Relaxed structures: O

In pure O, every O atom was replaced by S or Se. Each began in the structure of O, and the atoms and the lattice relaxed within its symmetry.

O (Cmme), relaxed in LDA (Quantum ESPRESSO):
{"group": "Cmme", "cell": {"a": 2.949, "b": 7.343, "c": 3.88}, "sites": [["O", "8m", 0, 0.1678, 0.8126]]}

O (Cmme), relaxed in r2SCAN+D3(BJ)-ATM (our DFT code):
{"group": "Cmme", "cell": {"a": 3.0, "b": 7.682, "c": 4.123}, "sites": [["O", "8m", 0, 0.1716, 0.1796]]}

S (Cmme), relaxed in BEEF-vdW (VASP):
{"group": "Cmme", "cell": {"a": 3.98, "b": 10.52, "c": 5.537}, "sites": [["S", "8m", 0, 0.1604, 0.1776]]}

S (Cmme), relaxed in LDA (CP2K):
{"group": "Cmme", "cell": {"a": 3.825, "b": 9.315, "c": 4.937}, "sites": [["S", "8m", 0, 0.1488, 0.8059]]}

Se (Cmme), relaxed in BEEF-vdW (VASP):
{"group": "Cmme", "cell": {"a": 4.332, "b": 11.114, "c": 5.968}, "sites": [["Se", "8m", 0, 0.1515, 0.1809]]}

Se (Cmme), relaxed in r2SCAN+D3(BJ)-ATM (our DFT code):
{"group": "Cmme", "cell": {"a": 4.196, "b": 10.333, "c": 5.536}, "sites": [["Se", "8m", 0, 0.1456, 0.1918]]}
